Relaxed structures: Fe2Al3

In Fe2Al3, every Fe atom was replaced by Ni or Cu. Each began in the structure of Fe2Al3, and the atoms and the lattice relaxed within its symmetry.

Fe2Al3 (P-3m1), spin-polarized, relaxed in LDA (VASP):
{"group": "P-3m1", "cell": {"a": 4.022, "c": 4.822}, "sites": [["Al", "1a", 0, 0, 0], ["Al", "2d", "1/3", "2/3", 0.3673], ["Fe", "2d", "1/3", "2/3", 0.8775]]}

Fe2Al3 (P-3m1), spin-polarized, relaxed in OFR2 (VASP):
{"group": "P-3m1", "cell": {"a": 4.097, "c": 4.887}, "sites": [["Al", "1a", 0, 0, 0], ["Al", "2d", "1/3", "2/3", 0.6294], ["Fe", "2d", "1/3", "2/3", 0.1159]]}

Fe2Al3 (P-3m1), spin-polarized, relaxed in HISS (our DFT code):
{"group": "P-3m1", "cell": {"a": 4.176, "c": 5.088}, "sites": [["Al", "1a", 0, 0, 0], ["Al", "2d", "1/3", "2/3", 0.3704], ["Fe", "2d", "1/3", "2/3", 0.8858]]}

Ni2Al3 (P-3m1), relaxed in OFR2 (VASP):
{"group": "P-3m1", "cell": {"a": 3.99, "c": 4.869}, "sites": [["Al", "1a", 0, 0, 0], ["Al", "2d", "1/3", "2/3", 0.3516], ["Ni", "2d", "1/3", "2/3", 0.853]]}

Cu2Al3 (P-3m1), relaxed in OFR2 (VASP):
{"group": "P-3m1", "cell": {"a": 4.086, "c": 4.989}, "sites": [["Al", "1a", 0, 0, 0], ["Al", "2d", "1/3", "2/3", 0.6505], ["Cu", "2d", "1/3", "2/3", 0.1611]]}
